Relaxed structures: Ga5P2As2Sb

Biaxial strain was applied to Ga5P2As2Sb in the (10-10) plane. Positive strain is tensile. Indices refer to the conventional cell of the ordered crystal (R3m). The atoms and the rest of the lattice relaxed, so that the only stress is the imposed one.

Ga5P2As2Sb (R3m), relaxed in PBEsol0+SOC:
{"group": "R3m", "cell": {"a": 3.978, "c": 48.867}, "sites": [["As", "3a", 0, 0, 0.5502], ["As", "3a", 0, 0, 0.9499], ["Ga", "3a", 0, 0, 0.2002], ["Ga", "3a", 0, 0, 0.3957], ["Ga", "3a", 0, 0, 0.6], ["Ga", "3a", 0, 0, 0.8039], ["Ga", "3a", 0, 0, 0.9998], ["P", "3a", 0, 0, 0.1521], ["P", "3a", 0, 0, 0.3479], ["Sb", "3a", 0, 0, 0.7504]]}

Ga5P2As2Sb (R3m), relaxed in HSE06:
{"group": "R3m", "cell": {"a": 4.019, "c": 49.357}, "sites": [["As", "3a", 0, 0, 0.5501], ["As", "3a", 0, 0, 0.9499], ["Ga", "3a", 0, 0, 0.2002], ["Ga", "3a", 0, 0, 0.3957], ["Ga", "3a", 0, 0, 0.6], ["Ga", "3a", 0, 0, 0.8039], ["Ga", "3a", 0, 0, 0.9999], ["P", "3a", 0, 0, 0.1521], ["P", "3a", 0, 0, 0.348], ["Sb", "3a", 0, 0, 0.7503]]}

Ga5P2As2Sb (R3m), -0.5% biaxial strain in the (10-10) plane, relaxed in r2SCAN:
{"group": "Cm", "cell": {"a": 6.967, "b": 3.991, "c": 16.499, "beta": 98.22}, "sites": [["As", "2a", 0.0504, 0, 0.1505], ["As", "2a", 0.4501, 0, 0.3496], ["Ga", "2a", 0.0001, 0, 0.0005], ["Ga", "2a", 0.1039, 0.5, 0.813], ["Ga", "2a", 0.1957, 0, 0.588], ["Ga", "2a", 0.2995, 0.5, 0.3992], ["Ga", "2a", 0.3997, 0, 0.1999], ["P", "2a", 0.1525, 0.5, 0.9564], ["P", "2a", 0.348, 0.5, 0.5437], ["Sb", "2a", 0.25, 0, 0.7492]]}

Ga5P2As2Sb (R3m), -0.5% biaxial strain in the (10-10) plane, relaxed in PBEsol:
{"group": "Cm", "cell": {"a": 6.961, "b": 3.983, "c": 16.467, "beta": 98.25}, "sites": [["As", "2a", 0.0496, 0.5, 0.6502], ["As", "2a", 0.4494, 0.5, 0.8494], ["Ga", "2a", 0.1002, 0.5, 0.7999], ["Ga", "2a", 0.2004, 0, 0.6006], ["Ga", "2a", 0.3046, 0.5, 0.4129], ["Ga", "2a", 0.397, 0, 0.1866], ["Ga", "2a", 0.4997, 0.5, 0.9995], ["P", "2a", 0.1518, 0, 0.456], ["P", "2a", 0.347, 0, 0.0432], ["Sb", "2a", 0.2501, 0.5, 0.2515]]}

Ga5P2As2Sb (R3m), -0.5% biaxial strain in the (10-10) plane, relaxed in PBEsol0+SOC:
{"group": "Cm", "cell": {"a": 6.911, "b": 3.958, "c": 16.378, "beta": 98.22}, "sites": [["As", "2a", 0.0505, 0, 0.1505], ["As", "2a", 0.4502, 0, 0.3496], ["Ga", "2a", 0.0001, 0, 0.0005], ["Ga", "2a", 0.1037, 0.5, 0.8129], ["Ga", "2a", 0.1958, 0, 0.5881], ["Ga", "2a", 0.2995, 0.5, 0.3992], ["Ga", "2a", 0.3997, 0, 0.2], ["P", "2a", 0.1525, 0.5, 0.9565], ["P", "2a", 0.3482, 0.5, 0.5439], ["Sb", "2a", 0.2498, 0, 0.7489]]}

Ga5P2As2Sb (R3m), -0.5% biaxial strain in the (10-10) plane, relaxed in HSE06:
{"group": "Cm", "cell": {"a": 6.981, "b": 3.999, "c": 16.54, "beta": 98.21}, "sites": [["As", "2a", 0.0504, 0, 0.1504], ["As", "2a", 0.4502, 0, 0.3497], ["Ga", "2a", 0, 0, 0.0004], ["Ga", "2a", 0.1037, 0.5, 0.8128], ["Ga", "2a", 0.1958, 0, 0.5882], ["Ga", "2a", 0.2995, 0.5, 0.3994], ["Ga", "2a", 0.3997, 0, 0.2], ["P", "2a", 0.1524, 0.5, 0.9563], ["P", "2a", 0.3482, 0.5, 0.5439], ["Sb", "2a", 0.2499, 0, 0.7491]]}

Ga5P2As2Sb (R3m), +0.5% biaxial strain in the (10-10) plane, relaxed in r2SCAN:
{"group": "Cm", "cell": {"a": 6.929, "b": 4.032, "c": 16.65, "beta": 97.85}, "sites": [["As", "2a", 0.0498, 0, 0.1502], ["As", "2a", 0.4496, 0, 0.3494], ["Ga", "2a", 0.0003, 0, 0.0007], ["Ga", "2a", 0.1047, 0.5, 0.8131], ["Ga", "2a", 0.1964, 0, 0.5883], ["Ga", "2a", 0.3001, 0.5, 0.3995], ["Ga", "2a", 0.4003, 0, 0.2001], ["P", "2a", 0.1517, 0.5, 0.9561], ["P", "2a", 0.3477, 0.5, 0.5434], ["Sb", "2a", 0.2493, 0, 0.7491]]}

Ga5P2As2Sb (R3m), +0.5% biaxial strain in the (10-10) plane, relaxed in PBEsol:
{"group": "Cm", "cell": {"a": 6.907, "b": 4.023, "c": 16.614, "beta": 97.82}, "sites": [["As", "2a", 0.0505, 0.5, 0.6505], ["As", "2a", 0.4502, 0.5, 0.8497], ["Ga", "2a", 0.0996, 0.5, 0.7997], ["Ga", "2a", 0.1998, 0, 0.6003], ["Ga", "2a", 0.3038, 0.5, 0.4126], ["Ga", "2a", 0.3945, 0, 0.1864], ["Ga", "2a", 0.4997, 0.5, 0.9994], ["P", "2a", 0.1521, 0, 0.4564], ["P", "2a", 0.3483, 0, 0.0436], ["Sb", "2a", 0.2515, 0.5, 0.2515]]}

Ga5P2As2Sb (R3m), +0.5% biaxial strain in the (10-10) plane, relaxed in PBEsol0+SOC:
{"group": "Cm", "cell": {"a": 6.871, "b": 3.998, "c": 16.527, "beta": 97.84}, "sites": [["As", "2a", 0.0505, 0.5, 0.6506], ["As", "2a", 0.4502, 0.5, 0.8498], ["Ga", "2a", 0.0997, 0.5, 0.7998], ["Ga", "2a", 0.1999, 0, 0.6005], ["Ga", "2a", 0.3037, 0.5, 0.4116], ["Ga", "2a", 0.3951, 0, 0.187], ["Ga", "2a", 0.4997, 0.5, 0.9993], ["P", "2a", 0.1524, 0, 0.4564], ["P", "2a", 0.3483, 0, 0.0438], ["Sb", "2a", 0.2506, 0.5, 0.2511]]}

Ga5P2As2Sb (R3m), +0.5% biaxial strain in the (10-10) plane, relaxed in HSE06:
{"group": "Cm", "cell": {"a": 6.943, "b": 4.04, "c": 16.691, "beta": 97.85}, "sites": [["As", "2a", 0.0505, 0.5, 0.6505], ["As", "2a", 0.4503, 0.5, 0.8498], ["Ga", "2a", 0.0997, 0.5, 0.7998], ["Ga", "2a", 0.1999, 0, 0.6004], ["Ga", "2a", 0.3037, 0.5, 0.4115], ["Ga", "2a", 0.3951, 0, 0.1871], ["Ga", "2a", 0.4998, 0.5, 0.9995], ["P", "2a", 0.1524, 0, 0.4564], ["P", "2a", 0.3483, 0, 0.044], ["Sb", "2a", 0.2504, 0.5, 0.2509]]}

Ga5P2As2Sb (R3m), +1% biaxial strain in the (10-10) plane, relaxed in r2SCAN:
{"group": "Cm", "cell": {"a": 6.911, "b": 4.052, "c": 16.725, "beta": 97.68}, "sites": [["As", "2a", 0.0495, 0, 0.1502], ["As", "2a", 0.4493, 0, 0.3493], ["Ga", "2a", 0.0004, 0, 0.0008], ["Ga", "2a", 0.1052, 0.5, 0.8133], ["Ga", "2a", 0.1966, 0, 0.5883], ["Ga", "2a", 0.3005, 0.5, 0.3995], ["Ga", "2a", 0.4006, 0, 0.2003], ["P", "2a", 0.1514, 0.5, 0.956], ["P", "2a", 0.3476, 0.5, 0.5433], ["Sb", "2a", 0.2488, 0, 0.7491]]}

Ga5P2As2Sb (R3m), +1% biaxial strain in the (10-10) plane, relaxed in PBEsol:
{"group": "Cm", "cell": {"a": 6.886, "b": 4.043, "c": 16.689, "beta": 97.63}, "sites": [["As", "2a", 0.0508, 0.5, 0.6505], ["As", "2a", 0.4505, 0.5, 0.8498], ["Ga", "2a", 0.0992, 0.5, 0.7996], ["Ga", "2a", 0.1995, 0, 0.6002], ["Ga", "2a", 0.3036, 0.5, 0.4126], ["Ga", "2a", 0.3939, 0, 0.1862], ["Ga", "2a", 0.4995, 0.5, 0.9992], ["P", "2a", 0.1524, 0, 0.4565], ["P", "2a", 0.3487, 0, 0.0438], ["Sb", "2a", 0.2519, 0.5, 0.2516]]}

Ga5P2As2Sb (R3m), +1% biaxial strain in the (10-10) plane, relaxed in PBEsol0+SOC:
{"group": "Cm", "cell": {"a": 6.852, "b": 4.018, "c": 16.602, "beta": 97.65}, "sites": [["As", "2a", 0.0509, 0.5, 0.6507], ["As", "2a", 0.4506, 0.5, 0.8499], ["Ga", "2a", 0.0994, 0.5, 0.7997], ["Ga", "2a", 0.1996, 0, 0.6004], ["Ga", "2a", 0.3035, 0.5, 0.4115], ["Ga", "2a", 0.3944, 0, 0.1869], ["Ga", "2a", 0.4996, 0.5, 0.9992], ["P", "2a", 0.1527, 0, 0.4565], ["P", "2a", 0.3487, 0, 0.044], ["Sb", "2a", 0.2507, 0.5, 0.2511]]}

Ga5P2As2Sb (R3m), +1% biaxial strain in the (10-10) plane, relaxed in HSE06:
{"group": "Cm", "cell": {"a": 6.926, "b": 4.06, "c": 16.767, "beta": 97.67}, "sites": [["As", "2a", 0.0508, 0.5, 0.6506], ["As", "2a", 0.4506, 0.5, 0.85], ["Ga", "2a", 0.0995, 0.5, 0.7998], ["Ga", "2a", 0.1997, 0, 0.6003], ["Ga", "2a", 0.3037, 0.5, 0.4113], ["Ga", "2a", 0.3943, 0, 0.1871], ["Ga", "2a", 0.4998, 0.5, 0.9994], ["P", "2a", 0.1528, 0, 0.4565], ["P", "2a", 0.3487, 0, 0.0443], ["Sb", "2a", 0.25, 0.5, 0.2508]]}

Ga5P2As2Sb (R3m), +1% biaxial strain in the (10-10) plane, other dimensions held, relaxed in r2SCAN:
{"group": "Cm", "cell": {"a": 6.948, "b": 4.052, "c": 16.737, "beta": 97.95}, "sites": [["As", "2a", 0.0505, 0.5, 0.6506], ["As", "2a", 0.4503, 0.5, 0.8498], ["Ga", "2a", 0.0995, 0.5, 0.7998], ["Ga", "2a", 0.1997, 0, 0.6005], ["Ga", "2a", 0.3033, 0.5, 0.4117], ["Ga", "2a", 0.3952, 0, 0.1868], ["Ga", "2a", 0.4997, 0.5, 0.9993], ["P", "2a", 0.1521, 0, 0.4567], ["P", "2a", 0.3485, 0, 0.044], ["Sb", "2a", 0.2512, 0.5, 0.2507]]}

Ga5P2As2Sb (R3m), +1% biaxial strain in the (10-10) plane, other dimensions held, relaxed in PBEsol:
{"group": "Cm", "cell": {"a": 6.933, "b": 4.043, "c": 16.702, "beta": 97.95}, "sites": [["As", "2a", 0.0506, 0.5, 0.6505], ["As", "2a", 0.4503, 0.5, 0.8497], ["Ga", "2a", 0.0994, 0.5, 0.7997], ["Ga", "2a", 0.1996, 0, 0.6003], ["Ga", "2a", 0.3035, 0.5, 0.4126], ["Ga", "2a", 0.3945, 0, 0.1864], ["Ga", "2a", 0.4996, 0.5, 0.9993], ["P", "2a", 0.152, 0, 0.4564], ["P", "2a", 0.3485, 0, 0.0437], ["Sb", "2a", 0.2519, 0.5, 0.2514]]}

Ga5P2As2Sb (R3m), +1% biaxial strain in the (10-10) plane, other dimensions held, relaxed in PBEsol0+SOC:
{"group": "Cm", "cell": {"a": 6.891, "b": 4.018, "c": 16.614, "beta": 97.95}, "sites": [["As", "2a", 0.0507, 0.5, 0.6506], ["As", "2a", 0.4504, 0.5, 0.8498], ["Ga", "2a", 0.0995, 0.5, 0.7998], ["Ga", "2a", 0.1998, 0, 0.6005], ["Ga", "2a", 0.3034, 0.5, 0.4115], ["Ga", "2a", 0.3949, 0, 0.187], ["Ga", "2a", 0.4997, 0.5, 0.9993], ["P", "2a", 0.1523, 0, 0.4565], ["P", "2a", 0.3485, 0, 0.044], ["Sb", "2a", 0.2508, 0.5, 0.251]]}

Ga5P2As2Sb (R3m), +1% biaxial strain in the (10-10) plane, other dimensions held, relaxed in HSE06:
{"group": "Cm", "cell": {"a": 6.962, "b": 4.06, "c": 16.778, "beta": 97.95}, "sites": [["As", "2a", 0.0507, 0.5, 0.6506], ["As", "2a", 0.4505, 0.5, 0.8499], ["Ga", "2a", 0.0996, 0.5, 0.7998], ["Ga", "2a", 0.1998, 0, 0.6003], ["Ga", "2a", 0.3034, 0.5, 0.4113], ["Ga", "2a", 0.395, 0, 0.1872], ["Ga", "2a", 0.4998, 0.5, 0.9995], ["P", "2a", 0.1524, 0, 0.4564], ["P", "2a", 0.3486, 0, 0.0443], ["Sb", "2a", 0.2503, 0.5, 0.2507]]}
